Relaxed structures: Ag2HgGeS2Se2

In Ag2HgGeS2Se2, one Se atom in 8 was replaced by Cl or Bi. All runs used one cell of 32 atoms, in which the atoms and the lattice relaxed.

Cl substituting for Se in Ag2HgGeS2Se2 (Fmm2), 1 in 8, relaxed in r2SCAN:
32
Lattice="0 -8.6235 0.0489 -8.0019 -4.3471 5.8771 -8.0019 4.3471 -5.8771" pbc="T T T"
Se -8.04 -2.4 -4.146
Se -8.179 2.339 -4.141
Hg -7.956 -0.036 -2.955
Ge -8.038 -4.318 -2.724
Ge -4.001 0.035 -2.736
Ge -12.003 -0.099 -2.567
Hg -12.003 -3.798 -2.368
S -6.21 -4.315 -1.404
S -5.787 0.09 -1.375
S -2.215 0.09 -1.375
S -14.21 -4.334 -1.27
S -9.796 -4.334 -1.27
S -13.831 -0.041 -1.321
S -10.174 -0.041 -1.321
Ag -6.246 -2.087 -0.356
Ag -1.756 -2.087 -0.356
Ag -14.009 -6.51 0.006
Ag -9.997 -6.51 0.006
Ag -6.022 -6.388 -0.044
Ag -1.98 -6.388 -0.044
Ag -14.15 -2.14 0.055
Ag -9.856 -2.14 0.055
Se -7.964 -6.747 1.731
Se -12.003 -6.251 1.745
Se -4.001 -6.213 1.73
Se -12.003 -2.429 1.657
Se -7.825 -2.008 1.736
Cl -4.001 -2.622 2.022
Hg -12.003 -8.665 2.861
Hg -8.048 -4.383 2.922
Ge -7.965 -8.666 3.153
S -9.794 -8.662 4.473

Cl substituting for Se in Ag2HgGeS2Se2 (Fmm2), 1 in 8, relaxed in PBEsol:
32
Lattice="0 -8.5155 0.043 -7.9286 -4.289 5.8138 -7.9286 4.289 -5.8138" pbc="T T T"
Se -7.977 -2.32 -4.134
Se -8.084 2.264 -4.136
Hg -7.906 -0.035 -2.831
Ge -7.96 -4.268 -2.732
Ge -3.964 0.036 -2.744
Ge -11.893 -0.093 -2.544
Hg -11.893 -3.776 -2.363
S -6.128 -4.253 -1.377
S -14.07 -4.301 -1.252
S -9.716 -4.301 -1.252
S -13.72 -0.042 -1.258
S -10.065 -0.042 -1.258
S -5.744 0.097 -1.34
S -2.184 0.097 -1.34
Ag -6.222 -2.052 -0.372
Ag -1.707 -2.052 -0.372
Ag -5.954 -6.302 -0.052
Ag -1.974 -6.302 -0.052
Ag -13.9 -6.425 0.014
Ag -9.886 -6.425 0.014
Ag -14.008 -2.152 0.025
Ag -9.778 -2.152 0.025
Se -11.893 -2.355 1.596
Se -7.88 -6.609 1.679
Se -11.893 -6.204 1.68
Se -3.964 -6.152 1.677
Se -7.773 -2.025 1.678
Cl -3.964 -2.541 2.006
Hg -11.893 -8.553 2.899
Hg -7.952 -4.324 2.983
Ge -7.897 -8.557 3.082
S -9.73 -8.542 4.437

Bi substituting for Se in Ag2HgGeS2Se2 (Fmm2), 1 in 8, relaxed in r2SCAN:
32
Lattice="0 -8.4409 0.0062 -7.8913 -4.2248 5.9945 -7.8913 4.2248 -5.9945" pbc="T T T"
Se -7.8 -2.419 -4.294
Se -8.305 2.222 -4.107
Hg -3.946 -4.208 -2.981
Hg -11.837 -4.42 -2.861
Hg -8.005 -0.228 -2.854
Ge -7.971 -4.243 -2.754
Ge -3.946 0.083 -2.847
Ge -11.837 -0.057 -2.7
S -6.118 -4.28 -1.468
S -5.744 0.2 -1.499
S -2.148 0.2 -1.499
S -14.013 -4.061 -1.312
S -9.661 -4.061 -1.312
S -13.612 -0.062 -1.276
S -10.061 -0.062 -1.276
Ag -6.194 -2.002 -0.46
Ag -1.697 -2.002 -0.46
Ag -13.695 -6.252 -0.189
Ag -9.978 -6.252 -0.189
Ag -5.851 -6.237 0.128
Ag -2.04 -6.237 0.128
Ag -14.158 -2.067 0.267
Ag -9.515 -2.067 0.267
Bi -3.946 -2.336 1.375
Se -11.837 -2.291 1.631
Se -7.982 -6.643 1.7
Se -11.837 -6.07 1.748
Se -3.946 -6.219 1.93
Se -7.477 -2.003 1.888
Hg -7.777 -4.453 3.14
Ge -7.812 -8.468 3.24
S -9.664 -8.504 4.526

Bi substituting for Se in Ag2HgGeS2Se2 (Fmm2), 1 in 8, relaxed in PBEsol:
32
Lattice="0 -8.4065 -0.0034 -7.6953 -4.2008 5.9421 -7.6953 4.2008 -5.9421" pbc="T T T"
Se -7.611 -2.405 -4.289
Se -8.243 2.155 -4.09
Hg -7.801 -0.245 -2.851
Ge -3.848 0.086 -2.851
Ge -7.795 -4.245 -2.751
Hg -11.543 -4.319 -2.745
Ge -11.543 -0.038 -2.647
S -5.627 0.207 -1.456
S -2.068 0.207 -1.456
S -5.934 -4.281 -1.442
S -13.646 -4.046 -1.231
S -9.44 -4.046 -1.231
S -13.315 -0.067 -1.205
S -9.771 -0.067 -1.205
Ag -6.044 -2.01 -0.555
Ag -1.651 -2.01 -0.555
Ag -13.365 -6.241 -0.209
Ag -9.721 -6.241 -0.209
Ag -5.702 -6.217 0.095
Ag -1.994 -6.217 0.095
Ag -13.881 -2.059 0.274
Ag -9.205 -2.059 0.274
Bi -3.848 -2.226 1.408
Se -11.543 -2.256 1.564
Se -7.78 -6.606 1.653
Se -11.543 -6.06 1.699
Se -3.848 -6.171 1.902
Se -7.147 -2.046 1.852
Hg -11.543 -8.396 2.949
Hg -7.59 -4.446 3.091
Ge -7.595 -8.445 3.191
S -9.456 -8.482 4.5
